Relaxed structures: Ag6InSn

In Ag6InSn, a fraction x of the Sn atoms was replaced by Ga. Every composition used one cell of 16 atoms with 2 of these sites, and the atoms and the lattice relaxed.

Ag6InSn (P4/mmm), relaxed in PBEsol (Quantum ESPRESSO):
{"group": "P4/mmm", "cell": {"a": 4.13, "c": 8.322}, "sites": [["Ag", "1c", 0.5, 0.5, 0], ["Ag", "1d", 0.5, 0.5, 0.5], ["Ag", "4i", 0, 0.5, 0.2519], ["In", "1b", 0, 0, 0.5], ["Sn", "1a", 0, 0, 0]]}

Ag6InGa (P4/mmm), relaxed in PBEsol (Quantum ESPRESSO):
{"group": "P4/mmm", "cell": {"a": 4.14, "c": 7.888}, "sites": [["Ag", "1c", 0.5, 0.5, 0], ["Ag", "1d", 0.5, 0.5, 0.5], ["Ag", "4i", 0, 0.5, 0.2417], ["Ga", "1a", 0, 0, 0], ["In", "1b", 0, 0, 0.5]]}
